Trigonal K14Mn2O9 from first principles

The starting structure is that of Na14Cd2O9 (P-3), with Cd replaced by Mn, and Na replaced by K.

Method
VASP relaxed the atoms and the lattice in PBE+U, with PBE PAW potentials (O, K_sv, Mn_pv), a 520 eV cutoff, Gaussian smearing of 0.05 eV, U = 3.9 eV on Mn d and 4×4×2 k-points along the computed cell's own vectors. r2SCAN was run once at that geometry, with no U, from the same starting spins. The spins are collinear and spin–orbit coupling is left out, so no moment has an orbital part. An atom's moment is the part within a sphere round it, so the atoms' moments needn't add up to the cell's. In a test, such moments on V to Ni lay typically 0.2 to 0.4 μB from measured ordered moments. In a test, a search of spin orders like the one below ended with antiparallel spins for three in four known antiferromagnets, and with parallel ones for seven in eight ferromagnets.

Computing times, on virtual CPUs of a shared Intel Xeon server
Method | k-points | Work | Runs | Total CPU time
PBE+U (VASP) | 4×4×2 | 1 cell of 25 atoms, relaxed | 3 | 54 min
r2SCAN (VASP) | 4×4×2 | 1 cell of 25 atoms, fixed geometry | 1 | 41 min
A total includes any relaxation, mostly from another method's geometry, and further runs for band edges, spin states, other properties or references, whose cells and meshes can differ.

The PBE+U formation energy is against the pure elements, each relaxed by the same method but with no U on Mn. It includes the fitted corrections of Wang et al. (2021) that the Materials Project uses: −0.687 eV for each O and −1.668 eV for each Mn. In a test on known compounds, such values lay typically 0.05 eV per atom from measured enthalpies, and over 0.18 in one case of ten. It doesn't show whether the crystal is stable against other compounds.

Structure
The crystal is trigonal, P-3 (No. 147), with a = 7.594 Å, c = 10.722 Å. These and the sites are of the conventional cell, and the computed one has 25 atoms.

Element | Site | Position | Spin moment in PBE+U (μB) | Spin moment in r2SCAN (μB)
O | 6g | 0.0826, 0.3814, 0.3346 | 0.02 | 0.05
O | 1a | 0, 0, 0 | 0.00 | 0.00
O | 2d | 1/3, 2/3, 0.0666 | 0.02 | 0.05
K | 6g | 0.3596, 0.0275, 0.0939 | 0.00 | 0.00
K | 6g | 0.0701, 0.3828, 0.5940 | 0.00 | 0.00
K | 2c | 0, 0, 0.2508 | 0.00 | 0.00
Mn | 2d | 1/3, 2/3, 0.2681 | 4.53 | 4.40

Results
Property | Method and value
Net spin moment of the 25-atom cell | PBE+U gives 10.00 μB, r2SCAN gives 10.00 μB
Formation energy | PBE+U gives −1.401 eV/atom
Volume | PBE+U gives 21.42 Å³ per atom

In PBE+U the state given has parallel spins, and a gap at the computed k-points. Its spins started with sizes of 5 μB on Mn. The crystal was first relaxed from a start with parallel spins, and one other pattern of signs was then tried at that geometry. The first state is the one given. The other had antiparallel spins that cancel, and lay within 1 meV per atom of Mn of it, above or below. So small a difference leaves the true order open. The relaxation kept the symmetry of the atoms and their starting spins. Any distortions of under 0.02 Å were then averaged out.